Crystal record: Hf4W2C3N3 (Pm)

Hf4W2C3N3 was modelled from Hf4Ti2C3N3 (Pm; itself made from HfN by substitution) by replacing Ti by W.

Method
Structure relaxed by PBE in the program VASP. Relaxed separately: the machine-learned potential SevenNet-l3i5.

Computing times, on virtual CPUs of a shared server
Method | k-points | One run
PBE (VASP) | 6×11×4 | 91 s on 6 CPUs
r2SCAN (VASP) | 6×11×4 | 3 min on 6 CPUs
SevenNet-l3i5 | n/a | 1 s on 1 CPU
One run is the wall time to compute the 12-atom cell from scratch, at fixed geometry with those k-points, plus any analysis of its bands, orbitals and charges, which differs between methods.

A machine-learned potential finds that this structure, once disturbed, distorts and gains at least 6 meV per atom. The density of states is a broadened average over interpolated bands, and can be 20% or more from the value at the Fermi level itself. The formation energy's elemental references include diamond-cubic C.

Structure
data_Hf4W2C3N3
_symmetry_space_group_name_H-M 'Pm'
_symmetry_Int_Tables_number 6
_cell_length_a 5.545
_cell_length_b 3.196
_cell_length_c 7.786
_cell_angle_alpha 90
_cell_angle_beta 90.28
_cell_angle_gamma 90
loop_
_atom_site_label
_atom_site_fract_x
_atom_site_fract_y
_atom_site_fract_z
C1 0.6718 0 0.8275
C2 0.1595 0.5 0.8318
C3 0.5005 0.5 0.498
N1 0.9993 0 0.4927
N2 0.8356 0.5 0.1709
N3 0.3365 0 0.1712
W1 0.8188 0.5 0.6637
W2 0.6633 0 0.3541
Hf1 0.9994 0 0.994
Hf2 0.5063 0.5 0.9985
Hf3 0.3369 0 0.6639
Hf4 0.1721 0.5 0.3336

Stability
At 0 K, SevenNet-l3i5 finds it unstable, with imaginary vibration in a supercell of 24 atoms (down to 63i cm⁻¹).

Properties
Property | Method and value
Formation energy (eV/atom) | PBE gives −0.941, SevenNet-l3i5 gives −0.934
Volume per atom (Å³) | PBE gives 11.50, SevenNet-l3i5 gives 11.54
Bulk modulus (GPa) | SevenNet-l3i5 gives 271
Density of states within 0.4 eV of E_F (states/eV per atom) | PBE gives 0.28

It has no band gap in PBE, and the states at the Fermi level are mainly W d and Hf d.